Relaxed structures from a DFT study of Li on In's site in InP (F-43m)

They can include metastable forms, forms that only their symmetry keeps from distorting, and reference structures, such as a clean host or a free molecule. Many lattices were held, and may come from another functional.

A supercell with the defect (31 In, 1 Li and 32 P atoms, charge -2), relaxed in r2SCAN:
64
Lattice="0 11.8937 0 -11.8937 0 0 0 0 11.8937" pbc="T T T"
Li -0.001 -0.001 0.001
In -5.948 5.945 0.001
In -0.001 5.945 0.001
In -5.948 11.892 0.001
In -8.965 2.928 0.056
In -2.93 8.963 0.056
P -10.474 1.419 1.418
P -1.417 10.476 1.417
P -4.443 1.486 1.483
P -1.484 4.445 1.484
P -7.433 4.461 1.482
P -4.458 7.435 1.482
P -10.408 7.45 1.483
P -7.448 10.41 1.484
In -8.965 0.053 2.931
In -11.84 2.928 2.93
In -0.056 8.963 2.931
In -2.93 11.838 2.93
In -5.944 2.962 2.964
In -8.931 5.949 2.965
In -2.964 5.942 2.964
In -5.951 8.929 2.964
P -1.484 1.486 4.443
P -10.408 10.41 4.443
P -7.433 1.484 4.459
P -10.41 4.46 4.458
P -4.457 4.459 4.457
P -7.435 7.437 4.457
P -1.482 7.435 4.459
P -4.458 10.412 4.458
In -2.965 2.963 5.944
In -5.948 5.946 5.948
In -0.001 5.945 5.948
In -8.931 8.929 5.945
In -5.947 11.892 5.948
In -0.001 11.892 5.948
In -8.932 2.962 5.952
In -2.964 8.929 5.951
P -10.409 1.486 7.448
P -4.459 1.484 7.433
P -7.435 4.459 7.435
P -1.482 4.461 7.433
P -10.41 7.435 7.433
P -4.457 7.437 7.434
P -7.433 10.413 7.433
P -1.484 10.41 7.448
In -5.952 2.962 8.931
In -8.932 5.942 8.932
In -2.965 5.95 8.931
In -5.945 8.929 8.931
In -2.931 0.054 8.965
In -0.056 2.928 8.965
In -11.84 8.963 8.965
In -8.966 11.838 8.966
P -7.448 1.486 10.408
P -10.408 4.445 10.408
P -4.459 4.461 10.41
P -7.433 7.435 10.41
P -1.483 7.45 10.408
P -4.443 10.41 10.408
P -1.418 1.42 10.474
P -10.474 10.476 10.474
In -2.93 2.929 11.84
In -8.965 8.963 11.84

A supercell with the defect (107 In, 1 Li and 108 P atoms, charge -2), relaxed in r2SCAN:
216
Lattice="0 17.8406 0 -17.8406 0 0 0 0 17.8406" pbc="T T T"
In -11.923 0 0
In -5.917 0 0
Li 0 0 0
In -8.92 2.967 0
In -11.899 5.942 0.003
In 0 5.917 0
In -14.874 8.92 0
In -8.92 8.92 0
In -2.967 8.92 0
In -5.942 11.899 0.003
In 0 11.923 0
In -8.92 14.874 0
In -14.917 2.924 0.058
In -2.924 14.917 0.058
P -16.425 1.415 1.415
P -1.415 16.425 1.415
P -10.414 1.484 1.484
P -4.436 1.485 1.485
P -1.485 4.436 1.485
P -13.382 4.458 1.48
P -7.431 4.456 1.487
P -16.356 7.427 1.484
P -10.407 7.434 1.486
P -4.456 7.431 1.487
P -13.384 10.41 1.487
P -7.434 10.407 1.486
P -1.484 10.413 1.484
P -16.356 13.405 1.485
P -10.41 13.384 1.487
P -4.458 13.382 1.48
P -13.405 16.356 1.485
P -7.427 16.356 1.484
In -14.917 0.058 2.924
In -17.783 2.924 2.924
In -0.058 14.917 2.924
In -2.924 17.783 2.924
In -8.92 0 2.967
In -11.906 2.972 2.972
In -5.927 2.958 2.958
In -14.869 5.935 2.972
In -8.919 5.942 2.97
In -2.958 5.927 2.958
In -11.898 8.922 2.97
In -5.942 8.919 2.97
In 0 8.92 2.967
In -14.883 11.913 2.958
In -8.922 11.898 2.97
In -2.972 11.906 2.972
In -11.913 14.883 2.958
In -5.935 14.869 2.972
P -1.485 1.485 4.436
P -16.356 16.356 4.436
P -13.382 1.48 4.458
P -7.431 1.487 4.456
P -16.361 4.458 4.458
P -10.407 4.459 4.459
P -4.457 4.457 4.457
P -13.382 7.433 4.459
P -7.432 7.432 4.459
P -1.487 7.431 4.456
P -16.353 10.41 4.456
P -10.408 10.408 4.459
P -4.459 10.407 4.459
P -13.384 13.384 4.457
P -7.433 13.382 4.459
P -1.48 13.382 4.458
P -10.41 16.353 4.456
P -4.458 16.361 4.458
In -11.899 0.003 5.942
In 0 0 5.917
In -14.869 2.972 5.935
In -8.919 2.97 5.942
In -2.958 2.958 5.927
In -17.838 5.942 5.942
In -11.896 5.944 5.944
In -5.941 5.941 5.941
In -14.871 8.922 5.942
In -8.92 8.92 5.944
In -2.97 8.919 5.942
In -11.899 11.899 5.941
In -5.944 11.896 5.944
In -0.003 11.899 5.942
In -14.883 14.883 5.927
In -8.922 14.871 5.942
In -2.972 14.869 5.935
In -5.942 17.838 5.942
P -16.356 1.484 7.427
P -10.407 1.486 7.434
P -4.456 1.487 7.431
P -13.382 4.459 7.433
P -7.432 4.459 7.432
P -1.487 4.456 7.431
P -16.354 7.434 7.434
P -10.407 7.433 7.433
P -4.459 7.432 7.432
P -13.382 10.408 7.432
P -7.433 10.407 7.433
P -1.486 10.407 7.434
P -16.353 13.384 7.431
P -10.408 13.382 7.432
P -4.459 13.382 7.433
P -13.384 16.353 7.431
P -7.434 16.354 7.434
P -1.484 16.356 7.427
In -14.874 0 8.92
In -8.92 0 8.92
In -2.967 0 8.92
In -11.898 2.97 8.922
In -5.942 2.97 8.919
In 0 2.967 8.92
In -14.871 5.942 8.922
In -8.92 5.944 8.92
In -2.97 5.942 8.919
In -11.897 8.92 8.92
In -5.944 8.92 8.92
In 0 8.92 8.92
In -14.871 11.898 8.919
In -8.92 11.897 8.92
In -2.97 11.898 8.922
In -11.898 14.871 8.919
In -5.942 14.871 8.922
In 0 14.874 8.92
P -13.384 1.487 10.41
P -7.434 1.486 10.407
P -1.484 1.484 10.413
P -16.353 4.456 10.41
P -10.408 4.459 10.408
P -4.459 4.459 10.407
P -13.382 7.432 10.408
P -7.433 7.433 10.407
P -1.486 7.434 10.407
P -16.354 10.407 10.407
P -10.407 10.407 10.407
P -4.459 10.408 10.408
P -13.382 13.382 10.407
P -7.432 13.382 10.408
P -1.487 13.384 10.41
P -16.356 16.356 10.413
P -10.407 16.354 10.407
P -4.456 16.353 10.41
In -5.942 0.003 11.899
In 0 0 11.923
In -14.883 2.958 11.913
In -8.922 2.97 11.898
In -2.972 2.972 11.906
In -11.899 5.941 11.899
In -5.944 5.944 11.896
In -0.003 5.942 11.899
In -14.871 8.919 11.898
In -8.92 8.92 11.897
In -2.97 8.922 11.898
In -17.838 11.899 11.899
In -11.896 11.896 11.896
In -5.941 11.899 11.899
In -14.869 14.869 11.906
In -8.919 14.871 11.898
In -2.958 14.883 11.913
In -11.899 17.838 11.899
P -16.356 1.485 13.405
P -10.41 1.487 13.384
P -4.458 1.48 13.382
P -13.384 4.457 13.384
P -7.433 4.459 13.382
P -1.48 4.458 13.382
P -16.353 7.431 13.384
P -10.408 7.432 13.382
P -4.459 7.433 13.382
P -13.382 10.407 13.382
P -7.432 10.408 13.382
P -1.487 10.41 13.384
P -16.361 13.382 13.382
P -10.407 13.382 13.382
P -4.457 13.384 13.384
P -13.382 16.361 13.382
P -7.431 16.353 13.384
P -1.485 16.356 13.405
In -8.92 0 14.874
In -2.924 0.058 14.917
In -0.058 2.924 14.917
In -11.913 2.958 14.883
In -5.935 2.972 14.869
In -14.883 5.927 14.883
In -8.922 5.942 14.871
In -2.972 5.935 14.869
In -11.898 8.919 14.871
In -5.942 8.922 14.871
In 0 8.92 14.874
In -14.869 11.906 14.869
In -8.919 11.898 14.871
In -2.958 11.913 14.883
In -17.783 14.917 14.917
In -11.906 14.869 14.869
In -5.927 14.883 14.883
In -14.917 17.783 14.917
P -1.415 1.415 16.425
P -13.405 1.485 16.356
P -7.427 1.484 16.356
P -16.356 4.436 16.356
P -10.41 4.456 16.353
P -4.458 4.458 16.361
P -13.384 7.431 16.353
P -7.434 7.434 16.354
P -1.484 7.427 16.356
P -16.356 10.413 16.356
P -10.407 10.407 16.354
P -4.456 10.41 16.353
P -13.382 13.382 16.361
P -7.431 13.384 16.353
P -1.485 13.405 16.356
P -16.425 16.425 16.425
P -10.414 16.356 16.356
P -4.436 16.356 16.356
In -2.924 2.924 17.783
In -5.942 5.942 17.838
In -11.899 11.899 17.838
In -14.917 14.917 17.783

A supercell with the defect (31 In, 1 Li and 32 P atoms, charge -2), relaxed in HSE06 with r2SCAN's correction to the forces for the k-mesh:
64
Lattice="0 11.8446 0 -11.8446 0 0 0 0 11.8446" pbc="T T T"
In -5.923 5.921 0.001
In -0.001 5.921 0.001
In -5.923 11.843 0.001
Li -0.002 11.842 0.002
In -8.927 2.917 0.054
In -2.919 8.926 0.054
P -10.427 1.416 1.414
P -1.416 10.428 1.416
P -4.427 1.48 1.478
P -7.402 4.442 1.475
P -1.478 4.427 1.478
P -10.365 7.418 1.478
P -4.44 7.404 1.476
P -7.416 10.366 1.478
In -8.927 0.052 2.919
In -11.792 2.916 2.918
In -0.054 8.926 2.919
In -2.919 11.791 2.918
In -5.921 2.951 2.953
In -8.893 5.924 2.953
In -2.952 5.919 2.953
In -5.925 8.891 2.953
P -7.402 1.477 4.441
P -1.479 1.48 4.426
P -10.367 4.442 4.44
P -4.439 4.441 4.439
P -7.404 7.406 4.439
P -1.475 7.404 4.441
P -10.365 10.366 4.426
P -4.44 10.369 4.44
In -5.923 -0.001 5.923
In -8.893 2.951 5.926
In -2.953 2.952 5.921
In -5.923 5.922 5.923
In 0 5.921 5.923
In -8.893 8.892 5.921
In -2.953 8.892 5.925
In -0.001 11.843 5.923
P -10.365 1.48 7.416
P -4.44 1.478 7.403
P -7.404 4.441 7.403
P -1.476 4.443 7.402
P -10.367 7.404 7.403
P -4.439 7.406 7.404
P -7.403 10.37 7.403
P -1.478 10.366 7.417
In -2.918 0.052 8.928
In -0.055 2.917 8.928
In -5.926 2.952 8.893
In -8.893 5.919 8.894
In -2.953 5.925 8.893
In -11.792 8.926 8.928
In -5.921 8.892 8.893
In -8.928 11.791 8.928
P -1.415 1.417 10.428
P -7.416 1.48 10.365
P -10.365 4.428 10.365
P -4.44 4.442 10.367
P -7.402 7.404 10.367
P -1.478 7.418 10.365
P -10.428 10.43 10.428
P -4.426 10.366 10.365
In -2.918 2.917 11.792
In -8.927 8.926 11.792

A supercell with the defect (31 In, 1 Li and 32 P atoms, charge -2), relaxed in PBEsol with r2SCAN's correction to the forces for the k-mesh:
64
Lattice="0 11.8636 0 -11.8636 0 0 0 0 11.8636" pbc="T T T"
In -5.933 -0.001 0.001
Li -0.001 -0.001 0.001
In -5.933 5.931 0.001
In -0.001 5.931 0.001
In -8.944 2.919 0.058
In -2.921 8.942 0.058
P -10.46 1.403 1.401
P -1.401 10.462 1.401
P -4.43 1.481 1.479
P -7.416 4.448 1.477
P -1.479 4.432 1.479
P -10.382 7.434 1.479
P -4.446 7.418 1.477
P -7.432 10.384 1.479
In -8.944 0.056 2.921
In -11.807 2.919 2.921
In -0.058 8.942 2.921
In -2.921 11.805 2.921
In -5.929 2.955 2.957
In -8.909 5.935 2.957
In -2.957 5.927 2.957
In -5.937 8.907 2.957
P -7.416 1.479 4.446
P -1.479 1.481 4.43
P -10.384 4.448 4.446
P -4.445 4.447 4.446
P -7.416 7.418 4.446
P -1.477 7.418 4.446
P -10.382 10.384 4.43
P -4.446 10.386 4.446
In -5.933 -0.001 5.933
In -0.001 -0.001 5.933
In -8.909 2.955 5.937
In -2.957 2.955 5.929
In -5.933 5.931 5.933
In -0.001 5.931 5.933
In -8.909 8.907 5.929
In -2.957 8.907 5.937
P -10.382 1.481 7.432
P -4.446 1.479 7.416
P -7.416 4.447 7.416
P -1.477 4.448 7.416
P -10.384 7.418 7.416
P -4.445 7.418 7.416
P -7.416 10.386 7.416
P -1.479 10.384 7.432
In -2.921 0.056 8.944
In -0.058 2.919 8.944
In -5.937 2.955 8.909
In -8.909 5.927 8.909
In -2.957 5.935 8.909
In -11.807 8.942 8.944
In -5.929 8.907 8.909
In -8.944 11.805 8.944
P -7.432 1.481 10.382
P -10.382 4.432 10.382
P -4.446 4.448 10.384
P -7.416 7.418 10.384
P -1.479 7.434 10.382
P -4.43 10.384 10.382
P -1.401 1.403 10.46
P -10.46 10.462 10.46
In -2.921 2.919 11.807
In -8.944 8.942 11.807
